Computed properties of AlGa2S3 (Cm)

This crystal was modelled from GaS (C2/m) by replacing 33.3% of the Ga by Al in an ordered pattern.

How was it computed?
Structure relaxed by r2SCAN+D3(BJ) in the program VASP. Also run on that structure: the hybrid HSE06+D3(BJ) (VASP).

Computing times, on virtual CPUs of a shared Intel Xeon server
Method | k-points | One run
r2SCAN+D3(BJ) (VASP) | 7×7×3 | not given
r2SCAN+D3(BJ) (GPAW) | 7×7×3 | 3 min on 8 CPUs
r2SCAN (GPAW) | 7×7×3 | 6.2 min on 4 CPUs
TASK (GPAW) | 7×7×3 | 7 min on 4 CPUs
TPSSh (VASP) | 4×4×2 | not given
HSE06+D3(BJ) (VASP) | 4×4×2 | not given
One run is the wall time to compute the 12-atom cell from scratch, at fixed geometry with those k-points, plus any analysis of its bands, orbitals and charges, which differs between methods.

The formation energy's elemental references include the S8 molecule.

Where are the atoms?
The crystal is monoclinic (Cm). Its primitive cell in extended XYZ format, in Å:
12
Lattice="0 -3.5705 0 -8.0188 1.7852 -0.3773 2.6735 0 -8.9917" pbc="T T T"
S -5.457 -1.785 -6.37
S 0.105 0 -3.055
S -0.672 -1.785 -6.255
S -4.708 0 -3.117
S -2.395 -1.785 -0.735
S -3.003 0 -8.655
Al -4.448 -1.785 -8.457
Al -0.966 -1.785 -3.979
Ga -0.879 0 -0.822
Ga -3.189 -1.785 -2.946
Ga -2.154 0 -6.449
Ga -4.306 0 -5.376

What does the calculation predict?
Property | Method and value
Band gap (eV) | r2SCAN+D3(BJ) gives 2.19, HSE06+D3(BJ) gives 2.70
Formation energy (eV/atom) | r2SCAN+D3(BJ) gives −0.877
Volume per atom (Å³) | r2SCAN+D3(BJ) gives 21.75

In r2SCAN+D3(BJ) the gap is direct; the conduction edge is mainly Ga s and S s. The machine-learned potential PET-OMAD-S+D3(BJ) disagrees on the volume per atom, giving 20.19 Å³.

What is known of its stability?
At 0 K, the machine-learned potential PET-OMAD-S+D3(BJ) finds no imaginary vibration in a supercell of 24 atoms. Its r2SCAN+D3(BJ) energy of mixing from GaS and AlS in the C2/m structure is −13 meV/atom.